Relaxed structures: Zr2GeSiO8

In Zr2GeSiO8, one Zr atom in 4 was replaced by Al, Sb or Yb. All runs used one cell of 24 atoms, in which the atoms and the lattice relaxed.

Al substituting for Zr in Zr2GeSiO8 (P-4m2), 1 in 4, spin-polarized, relaxed in PBEsol (VASP):
{"group": "Fmm2", "cell": {"a": 11.617, "b": 11.692, "c": 16.429}, "sites": [["Al", "4a", 0, 0, 0.3701], ["Ge", "8c", 0, 0.237, 0.4942], ["O", "8c", 0, 0.1236, 0.4281], ["O", "8c", 0, 0.1346, 0.9403], ["O", "8d", 0.1261, 0, 0.3129], ["O", "8d", 0.1411, 0, 0.8066], ["O", "16e", 0.1192, 0.233, 0.5585], ["O", "16e", 0.2357, 0.1139, 0.1977], ["Si", "8d", 0.2384, 0, 0.2552], ["Zr", "4a", 0, 0, 0.8717], ["Zr", "8b", 0.25, 0.25, 0.1296]]}

Sb substituting for Zr in Zr2GeSiO8 (P-4m2), 1 in 4, spin-polarized, relaxed in PBEsol (VASP):
{"group": "Fmm2", "cell": {"a": 11.667, "b": 12.124, "c": 15.914}, "sites": [["Ge", "8d", 0.2384, 0, 0.0031], ["O", "8c", 0, 0.1276, 0.7056], ["O", "8c", 0, 0.1655, 0.1638], ["O", "8d", 0.1231, 0, 0.0713], ["O", "8d", 0.1352, 0, 0.5611], ["O", "16e", 0.1142, 0.231, 0.3027], ["O", "16e", 0.2336, 0.1177, 0.9404], ["Sb", "4a", 0, 0, 0.15], ["Si", "8c", 0, 0.2487, 0.2452], ["Zr", "4a", 0, 0, 0.6317], ["Zr", "8b", 0.25, 0.25, 0.3728]]}
